Relaxed structures: ScNbO4

In ScNbO4, one Nb atom in 4 was replaced by Cu, Sb or Au. All runs used one cell of 24 atoms, in which the atoms and the lattice relaxed.

Cu substituting for Nb in ScNbO4 (P2/c), 1 in 4, relaxed in HSE06:
24
Lattice="-4.6292 0 -4.9884 4.9371 0 -5.1324 4.7832 -5.5587 -0.072" pbc="T T T"
Nb 2.614 -3.778 -8.948
Sc 0.269 -1.019 -8.856
O 3.915 -4.89 -8.198
O 3.686 -2.233 -7.887
O 1.523 -3.319 -7.396
O 1.349 -0.581 -7.142
Sc 4.865 -4.594 -6.4
Nb 2.584 -1.735 -6.362
O 3.819 -0.581 -5.581
O -1.056 -0.66 -5.518
O -1.19 -3.29 -5.397
O 3.645 -3.319 -5.327
O 6.336 -2.146 -4.886
O 1.482 -2.233 -4.836
O 6.005 -4.96 -4.699
O 1.253 -4.89 -4.525
Nb 2.554 -3.778 -3.775
Sc 0.115 -1.119 -3.795
O 3.792 -4.96 -3.035
O 3.461 -2.146 -2.849
O 1.421 -3.29 -2.194
O 1.287 -0.66 -2.073
Sc 4.932 -4.594 -1.334
Cu 2.43 -1.932 -1.301

Cu substituting for Nb in ScNbO4 (P2/c), 1 in 4, relaxed in PBEsol:
24
Lattice="-4.6412 0 -4.9676 4.97 0 -5.1298 4.8056 -5.4991 -0.0811" pbc="T T T"
Nb 2.642 -3.763 -8.934
Sc 0.288 -1.056 -8.835
O 3.956 -4.873 -8.177
O 3.738 -2.245 -7.84
O 1.507 -3.242 -7.423
O 1.374 -0.534 -7.144
Sc 4.891 -4.525 -6.394
Nb 2.608 -1.691 -6.351
O 3.843 -0.534 -5.559
O -1.039 -0.61 -5.483
O -1.178 -3.243 -5.364
O 3.71 -3.242 -5.28
O 1.478 -2.245 -4.863
O 6.383 -2.127 -4.879
O 6.038 -4.948 -4.714
O 1.26 -4.873 -4.526
Nb 2.575 -3.763 -3.768
Sc 0.123 -1.138 -3.787
O 3.82 -4.948 -3.021
O 3.475 -2.127 -2.856
O 1.425 -3.243 -2.209
O 1.286 -0.61 -2.09
Sc 4.966 -4.525 -1.342
Cu 2.444 -1.884 -1.303

Cu substituting for Nb in ScNbO4 (P2/c), 1 in 4, relaxed in r2SCAN:
24
Lattice="-4.6513 0 -4.9946 4.966 0 -5.1438 4.8087 -5.5437 -0.0746" pbc="T T T"
Nb 2.633 -3.785 -8.969
Sc 0.275 -1.047 -8.871
O 3.942 -4.896 -8.208
O 3.722 -2.244 -7.883
O 1.513 -3.289 -7.434
O 1.364 -0.555 -7.167
Sc 4.889 -4.57 -6.414
Nb 2.601 -1.711 -6.374
O 3.838 -0.555 -5.581
O -1.055 -0.635 -5.515
O -1.188 -3.276 -5.399
O 3.689 -3.289 -5.314
O 1.48 -2.244 -4.865
O 6.373 -2.142 -4.896
O 6.038 -4.97 -4.721
O 1.26 -4.896 -4.54
Nb 2.569 -3.785 -3.779
Sc 0.118 -1.131 -3.802
O 3.815 -4.97 -3.032
O 3.48 -2.142 -2.857
O 1.424 -3.276 -2.205
O 1.291 -0.635 -2.088
Sc 4.965 -4.57 -1.339
Cu 2.444 -1.911 -1.305

Sb substituting for Nb in ScNbO4 (P2/c), 1 in 4, relaxed in HSE06:
24
Lattice="-4.698 0 -5.0739 4.9099 0 -5.1266 4.804 -5.6677 -0.0263" pbc="T T T"
Nb 2.562 -3.869 -8.907
Sc 0.185 -1.019 -8.925
O 3.85 -4.993 -8.168
O 3.607 -2.234 -7.966
O 1.498 -3.429 -7.351
O 1.293 -0.642 -7.184
Sc 4.912 -4.685 -6.393
Nb 2.534 -1.785 -6.388
O -1.019 -0.644 -5.566
O 3.776 -0.642 -5.593
O -1.255 -3.413 -5.422
O 3.571 -3.429 -5.426
O 1.462 -2.234 -4.811
O 6.26 -2.211 -4.794
O 6.028 -5.007 -4.655
O 1.219 -4.993 -4.609
Nb 2.507 -3.869 -3.87
Sc 0.079 -1.052 -3.825
O 3.739 -5.007 -3.048
O 3.507 -2.211 -2.909
O 1.414 -3.413 -2.228
O 1.178 -0.644 -2.084
Sc 4.855 -4.685 -1.31
Sb 2.428 -1.9 -1.288

Sb substituting for Nb in ScNbO4 (P2/c), 1 in 4, relaxed in PBEsol:
24
Lattice="-4.7063 0 -5.0674 4.914 0 -5.1157 4.8101 -5.6535 -0.0242" pbc="T T T"
Nb 2.558 -3.872 -8.885
Sc 0.182 -1.019 -8.91
O 3.855 -4.998 -8.14
O 3.615 -2.235 -7.95
O 1.486 -3.409 -7.336
O 1.289 -0.621 -7.182
Sc 4.919 -4.664 -6.379
Nb 2.535 -1.769 -6.377
O 3.78 -0.621 -5.572
O -1.018 -0.621 -5.547
O -1.25 -3.406 -5.402
O 3.584 -3.409 -5.417
O 1.455 -2.235 -4.803
O 6.255 -2.214 -4.775
O 6.027 -5.013 -4.653
O 1.214 -4.998 -4.613
Nb 2.512 -3.872 -3.868
Sc 0.078 -1.061 -3.819
O 3.749 -5.013 -3.033
O 3.521 -2.214 -2.911
O 1.406 -3.406 -2.235
O 1.174 -0.621 -2.091
Sc 4.857 -4.664 -1.306
Sb 2.431 -1.885 -1.285

Sb substituting for Nb in ScNbO4 (P2/c), 1 in 4, relaxed in r2SCAN:
24
Lattice="-4.7155 0 -5.0855 4.9223 0 -5.1328 4.8189 -5.6737 -0.0237" pbc="T T T"
Nb 2.563 -3.884 -8.922
Sc 0.181 -1.027 -8.941
O 3.858 -5.009 -8.174
O 3.621 -2.241 -7.975
O 1.49 -3.426 -7.367
O 1.293 -0.628 -7.205
Sc 4.922 -4.684 -6.402
Nb 2.539 -1.775 -6.398
O -1.028 -0.636 -5.572
O 3.784 -0.628 -5.592
O -1.257 -3.414 -5.432
O 3.588 -3.426 -5.43
O 1.456 -2.241 -4.822
O 6.271 -2.216 -4.801
O 6.042 -5.026 -4.668
O 1.219 -5.009 -4.623
Nb 2.514 -3.884 -3.875
Sc 0.078 -1.061 -3.832
O 3.751 -5.026 -3.043
O 3.522 -2.216 -2.91
O 1.412 -3.414 -2.232
O 1.184 -0.636 -2.092
Sc 4.871 -4.684 -1.309
Sb 2.435 -1.897 -1.289

Au substituting for Nb in ScNbO4 (P2/c), 1 in 4, relaxed in HSE06:
24
Lattice="-4.6606 0 -5.0847 4.9029 0 -5.1668 4.7818 -5.6519 -0.041" pbc="T T T"
Nb 2.553 -3.846 -8.964
Sc 0.212 -0.981 -8.97
O 3.861 -4.959 -8.239
O 3.617 -2.233 -7.991
O 1.502 -3.411 -7.408
O 1.3 -0.63 -7.22
Sc 4.862 -4.709 -6.431
Nb 2.542 -1.773 -6.428
O -1.035 -0.639 -5.558
O 3.785 -0.63 -5.635
O -1.203 -3.399 -5.439
O 3.583 -3.411 -5.448
O 1.468 -2.233 -4.864
O 6.273 -2.182 -4.804
O 6 -4.994 -4.706
O 1.223 -4.959 -4.616
Nb 2.531 -3.846 -3.892
Sc 0.091 -1.088 -3.844
O 3.746 -4.994 -3.064
O 3.473 -2.182 -2.967
O 1.384 -3.399 -2.249
O 1.217 -0.639 -2.131
Sc 4.883 -4.709 -1.34
Au 2.421 -1.979 -1.302

Au substituting for Nb in ScNbO4 (P2/c), 1 in 4, relaxed in PBEsol:
24
Lattice="-4.6683 0 -5.0785 4.9098 0 -5.1593 4.789 -5.628 -0.0404" pbc="T T T"
Sc 0.211 -0.988 -8.958
Nb 2.551 -3.845 -8.945
O 3.873 -4.957 -8.216
O 3.631 -2.236 -7.972
O 1.483 -3.377 -7.404
O 1.301 -0.603 -7.223
Sc 4.872 -4.681 -6.421
Nb 2.545 -1.751 -6.419
O 3.79 -0.603 -5.615
O -1.034 -0.612 -5.54
O -1.2 -3.384 -5.417
O 3.608 -3.377 -5.434
O 1.459 -2.236 -4.866
O 6.281 -2.176 -4.785
O 5.999 -4.997 -4.708
O 1.218 -4.957 -4.621
Nb 2.54 -3.845 -3.893
Sc 0.091 -1.102 -3.839
O 3.76 -4.997 -3.052
O 3.478 -2.176 -2.974
O 1.381 -3.384 -2.262
O 1.216 -0.612 -2.139
Sc 4.888 -4.681 -1.338
Au 2.425 -1.959 -1.3

Au substituting for Nb in ScNbO4 (P2/c), 1 in 4, relaxed in r2SCAN:
24
Lattice="-4.682 0 -5.0993 4.9199 0 -5.1765 4.8009 -5.6557 -0.0386" pbc="T T T"
Nb 2.554 -3.862 -8.98
Sc 0.208 -0.988 -8.991
O 3.874 -4.975 -8.247
O 3.634 -2.241 -8.002
O 1.491 -3.403 -7.429
O 1.303 -0.614 -7.246
Sc 4.881 -4.703 -6.445
Nb 2.549 -1.76 -6.442
O -1.042 -0.622 -5.562
O 3.796 -0.614 -5.637
O 3.608 -3.403 -5.454
O -1.204 -3.402 -5.442
O 1.465 -2.241 -4.881
O 6.288 -2.188 -4.805
O 6.018 -5.014 -4.722
O 1.225 -4.975 -4.636
Nb 2.544 -3.862 -3.904
Sc 0.089 -1.103 -3.853
O 3.762 -5.014 -3.062
O 3.492 -2.188 -2.979
O 1.382 -3.402 -2.265
O 1.22 -0.622 -2.145
Sc 4.899 -4.703 -1.339
Au 2.43 -1.971 -1.304
